Computed properties of Nb6TiPt (Pm-3)

Nb6TiPt was built from Nb6VPt (Pm-3) by replacing V by Ti.

How was it computed?
Structure relaxed by r2SCAN in our DFT code. Relaxed separately: the hybrid HSE06 (our DFT code) and PBEsol (our DFT code).

Computing times, on virtual CPUs of a shared AMD EPYC server
Method | k-points | One run
r2SCAN (our DFT code) | 8×8×8 | 39 s on 1 CPU
PBEsol (our DFT code) | 8×8×8 | 26 s on 1 CPU
LAK (VASP) | 8×8×8 | not given
HSE06 (our DFT code) | 7×7×7 | 46 s on 8 CPUs
One run is the wall time to compute the 8-atom cell from scratch, at fixed geometry with those k-points, plus any analysis of its bands, orbitals and charges, which differs between methods.

The resistivity is only the part that phonons cause in a perfect, ordered crystal, by the Boltzmann equation with harmonic phonons and no thermal expansion. In tests, half of 74 compounds measured 1.1 to 2 times r2SCAN's value, or 1.2 to 2.1 times PBEsol's, in part from their defects. A quarter measured more, carbides often several times as much, and a few about a third less than was computed. Spin-orbit coupling is left out, and can matter with Pt: in tests with Ta, W, Re, Ir and Pt, leaving it out put the resistivity 4 to 36% low. With a mean free path under about 3 nm a real metal's resistivity begins to saturate. That is left out, and may be why PBEsol puts titanium's and vanadium's about 25% high. Vanadium's is 60% high in r2SCAN, which makes its coupling too strong. HSE06 tends to make a metal's bands too wide and its moments too large, so a GGA is often nearer to measurement. The density of states is a broadened average over interpolated bands, and can be 20% or more from the value at the Fermi level itself. A review of the runs doubts the density of states from r2SCAN (our DFT code), PBEsol (our DFT code) and LAK (VASP), as the average over energy may be far from the value at the Fermi level itself, and can even change the other way.

Where are the atoms?
Cubic, Pm-3 (No. 200), with a = 5.204 Å
Ti 1a (0, 0, 0)
Nb 6f (0, 1/2, 0.251)
Pt 1b (1/2, 1/2, 1/2)

What does the calculation predict?
Property | r2SCAN | HSE06 | PBEsol
Formation energy (eV/atom) | −0.249 | −0.273 | −0.219
Volume per atom (Å³) | 17.62 | 17.43 | 17.17
Resistivity from phonons at 300 K (mean over directions), in μΩ cm | 108.7 | n/a | n/a
Bulk modulus (GPa) | n/a | n/a | 195
Density of states at E_F (states/eV per atom) | 1.28 | 0.89 | 1.38

It has no band gap in r2SCAN, and the states at the Fermi level are mainly Nb d. It has none in HSE06 either.

What is known of its stability?
At 0 K, r2SCAN finds no imaginary vibration in a supercell of 64 atoms.